Relaxed structures: Ga3AlP3As

One point defect at a time was put into Ga3AlP3As: Al vacancy; Al-on-P antisite (next to 1 Al and 3 Ga); Ga vacancy (next to 3 As and 1 P). The perfect cell has 32 atoms. Its lattice was held, and the atoms relaxed.

Ga3AlP3As (P3m1), relaxed in r2SCAN (VASP):
{"group": "P3m1", "cell": {"a": 3.884, "c": 12.802}, "sites": [["Al", "1b", "1/3", "2/3", 0.5022], ["As", "1c", "2/3", "1/3", 0.0633], ["Ga", "1b", "1/3", "2/3", 0.9944], ["Ga", "1c", "2/3", "1/3", 0.255], ["Ga", "1c", "2/3", "1/3", 0.7483], ["P", "1b", "1/3", "2/3", 0.3164], ["P", "1b", "1/3", "2/3", 0.8096], ["P", "1c", "2/3", "1/3", 0.5628]]}

A neutral Al vacancy in Ga3AlP3As (P3m1), 32-atom cell, spin-polarized, relaxed in r2SCAN (VASP):
{"group": "P3m1", "cell": {"a": 7.767, "c": 12.802}, "sites": [["Al", "3d", 0.5007, 0.0015, 0.4991], ["As", "1c", "2/3", "1/3", 0.9357], ["As", "3d", 0.1658, 0.3315, 0.9348], ["Ga", "1a", 0, 0, 0.0095], ["Ga", "1c", "2/3", "1/3", 0.252], ["Ga", "1c", "2/3", "1/3", 0.7433], ["Ga", "3d", 0.0004, 0.5002, 0.0064], ["Ga", "3d", 0.1624, 0.3247, 0.7405], ["Ga", "3d", 0.1676, 0.3351, 0.256], ["P", "1a", 0, 0, 0.1935], ["P", "1a", 0, 0, 0.6713], ["P", "1c", "2/3", "1/3", 0.4371], ["P", "3d", 0.0004, 0.5002, 0.1904], ["P", "3d", 0.0005, 0.5002, 0.6847], ["P", "3d", 0.1704, 0.3408, 0.4386]]}

A neutral Al vacancy in Ga3AlP3As (P3m1), 32-atom cell, spin-polarized, relaxed in PBEsol (VASP) (doubtful):
{"group": "P3m1", "cell": {"a": 7.756, "c": 12.774}, "sites": [["Al", "3d", 0.3357, 0.1678, 0.4962], ["As", "1a", 0, 0, 0.9352], ["As", "3d", 0.0016, 0.5008, 0.9346], ["Ga", "1a", 0, 0, 0.2526], ["Ga", "1a", 0, 0, 0.7416], ["Ga", "1b", "1/3", "2/3", 0.0094], ["Ga", "3d", 0.0079, 0.5039, 0.7396], ["Ga", "3d", 0.3337, 0.1668, 0.0074], ["Ga", "3d", 0.5004, 0.0008, 0.2578], ["P", "1a", 0, 0, 0.4374], ["P", "1b", "1/3", "2/3", 0.1929], ["P", "1b", "1/3", "2/3", 0.6711], ["P", "3d", 0.0115, 0.5058, 0.4405], ["P", "3d", 0.3342, 0.1671, 0.1918], ["P", "3d", 0.3342, 0.1671, 0.6835]]}

A neutral Al-on-P antisite (next to 1 Al and 3 Ga) in Ga3AlP3As (P3m1), 32-atom cell, relaxed in r2SCAN (VASP):
{"group": "P3m1", "cell": {"a": 7.767, "c": 12.802}, "sites": [["Al", "1b", "1/3", "2/3", 0.4844], ["Al", "1b", "1/3", "2/3", 0.6785], ["Al", "3d", 0.3356, 0.1678, 0.4968], ["As", "1a", 0, 0, 0.9349], ["As", "3d", 0.5024, 0.0048, 0.9404], ["Ga", "1a", 0, 0, 0.2552], ["Ga", "1a", 0, 0, 0.7437], ["Ga", "1b", "1/3", "2/3", 0.0056], ["Ga", "3d", 0.3289, 0.1645, 0.0082], ["Ga", "3d", 0.5013, 0.0026, 0.2491], ["Ga", "3d", 0.5055, 0.011, 0.752], ["P", "1a", 0, 0, 0.44], ["P", "1b", "1/3", "2/3", 0.19], ["P", "3d", 0.3298, 0.1649, 0.1906], ["P", "3d", 0.3346, 0.1673, 0.6835], ["P", "3d", 0.502, 0.0039, 0.4327]]}

A neutral Al-on-P antisite (next to 1 Al and 3 Ga) in Ga3AlP3As (P3m1), 32-atom cell, relaxed in PBEsol (VASP):
{"group": "P3m1", "cell": {"a": 7.756, "c": 12.774}, "sites": [["Al", "1a", 0, 0, 0.4835], ["Al", "1a", 0, 0, 0.6783], ["Al", "3d", 0.0023, 0.5012, 0.4969], ["As", "1c", "2/3", "1/3", 0.9344], ["As", "3d", 0.1693, 0.3386, 0.9405], ["Ga", "1a", 0, 0, 0.0057], ["Ga", "1c", "2/3", "1/3", 0.2556], ["Ga", "1c", "2/3", "1/3", 0.7431], ["Ga", "3d", 0.1681, 0.3361, 0.2488], ["Ga", "3d", 0.1722, 0.3444, 0.7518], ["Ga", "3d", 0.5025, 0.005, 0.0086], ["P", "1a", 0, 0, 0.1902], ["P", "1c", "2/3", "1/3", 0.4402], ["P", "3d", 0.0014, 0.5007, 0.6838], ["P", "3d", 0.1688, 0.3375, 0.4323], ["P", "3d", 0.502, 0.0039, 0.191]]}

A neutral Ga vacancy (next to 3 As and 1 P) in Ga3AlP3As (P3m1), 32-atom cell, spin-polarized, relaxed in r2SCAN (VASP):
{"group": "P3m1", "cell": {"a": 7.767, "c": 12.802}, "sites": [["Al", "1a", 0, 0, 0.4968], ["Al", "3d", 0.5002, 0.0003, 0.498], ["As", "1c", "2/3", "1/3", 0.9362], ["As", "3d", 0.1548, 0.3097, 0.9398], ["Ga", "1c", "2/3", "1/3", 0.2509], ["Ga", "1c", "2/3", "1/3", 0.7443], ["Ga", "3d", 0.0035, 0.5018, 0.0031], ["Ga", "3d", 0.1661, 0.3323, 0.7479], ["Ga", "3d", 0.1679, 0.3358, 0.2498], ["P", "1a", 0, 0, 0.1951], ["P", "1a", 0, 0, 0.6825], ["P", "1c", "2/3", "1/3", 0.4367], ["P", "3d", 0.0007, 0.5004, 0.6843], ["P", "3d", 0.1668, 0.3336, 0.4365], ["P", "3d", 0.5003, 0.0005, 0.1885]]}

A neutral Ga vacancy (next to 3 As and 1 P) in Ga3AlP3As (P3m1), 32-atom cell, spin-polarized, relaxed in PBEsol (VASP) (doubtful):
{"group": "P3m1", "cell": {"a": 7.756, "c": 12.774}, "sites": [["Al", "1a", 0, 0, 0.4966], ["Al", "3d", 0.0002, 0.5001, 0.4979], ["As", "1c", "2/3", "1/3", 0.9371], ["As", "3d", 0.1467, 0.2933, 0.9438], ["Ga", "1c", "2/3", "1/3", 0.2493], ["Ga", "1c", "2/3", "1/3", 0.7445], ["Ga", "3d", 0.0076, 0.5038, 0.0021], ["Ga", "3d", 0.1648, 0.3296, 0.2476], ["Ga", "3d", 0.1655, 0.331, 0.7503], ["P", "1a", 0, 0, 0.1824], ["P", "1a", 0, 0, 0.6834], ["P", "1c", "2/3", "1/3", 0.4366], ["P", "3d", 0.0003, 0.5002, 0.1886], ["P", "3d", 0.002, 0.501, 0.6862], ["P", "3d", 0.1664, 0.3329, 0.4356]]}
